Trigonal PbAu2ZnGa from first principles

This crystal was modelled from MgAu2ZnAl (P3m1) by replacing Al by Ga, then replacing Mg by Pb.

PBEsol: plane-wave DFT (our DFT code), gave the structure
HSE06: hybrid DFT (our DFT code), relaxed for itself
PET-MAD-S 1.6: machine-learned potential, relaxed for itself
r2SCAN: meta-GGA DFT (our DFT code), relaxed for itself

Computing times, on virtual CPUs of a shared Intel Xeon server
Method | k-points | One run
PBEsol (our DFT code) | 9×9×7 | 2.1 min on 1 CPU
r2SCAN (our DFT code) | 9×9×7 | 1.7 min on 1 CPU
HSE03 (our DFT code) | 7×7×6 | 3.7 min on 4 CPUs
HSE06 (our DFT code) | 7×7×6 | 3.5 min on 4 CPUs
RPA@r2SCAN (VASP) | n/a | not given
PET-MAD-S 1.6 | n/a | under 1 s on 1 CPU
One run is the wall time to compute the 5-atom cell from scratch, at fixed geometry with those k-points, plus any analysis of its bands, orbitals and charges, which differs between methods. The RPA's time for a cell covers about twenty starts of its program, on the primitive cell and several k-meshes, which count as one run.

The cell's proportions changed by 38% as it relaxed. PBEsol: This metal's shear constants change too much with the k-mesh or smearing to give. HSE06 tends to make a metal's bands too wide and its moments too large, so a GGA is often nearer to measurement. The density of states is a broadened average over interpolated bands, and can be 20% or more from the value at the Fermi level itself.

Property | PBEsol | HSE06 | PET-MAD-S 1.6 | r2SCAN
Formation energy (eV/atom) | −0.069 | −0.074 | −0.106 | −0.104
Volume per atom (Å³) | 21.27 | 22.15 | 21.92 | 21.72
Bulk modulus (GPa) | 69 | n/a | n/a | n/a
Density of states at E_F (states/eV per atom) | 0.41 | 0.35 | n/a | 0.42
Highest phonon at Γ (cm⁻¹) | 159 | 154 | 162 | 161

It has no band gap in PBEsol. It has none in HSE03 or HSE06 either. Local-orbital vdW-DF2 in the program SIESTA disagrees on the volume per atom, giving 26.45 Å³. BEEF-vdW in the program VASP disagrees on the volume per atom, giving 23.86 Å³.

At 0 K, PET-MAD-S 1.6 finds almost no stiffness against one strain. The RPA's numerical error is about 5 meV per atom in a crystal with a clear gap and 15 in one without, or at times three times that, so it doesn't resolve smaller differences. In RPA@r2SCAN (VASP), at the PBEsol geometry and so with some strain energy, this crystal's formation energy from the elements is −0.051 eV/atom.

The crystal is trigonal (P3m1). Its primitive cell in extended XYZ format, in Å:
5
Lattice="4.2726 0 0 -2.1363 3.7002 0 0 0 6.7263" pbc="T T T"
Pb 0 0 0.031
Ga 2.136 1.233 2.531
Zn 0 2.467 4.336
Au 0 2.467 1.739
Au 2.136 1.233 5.11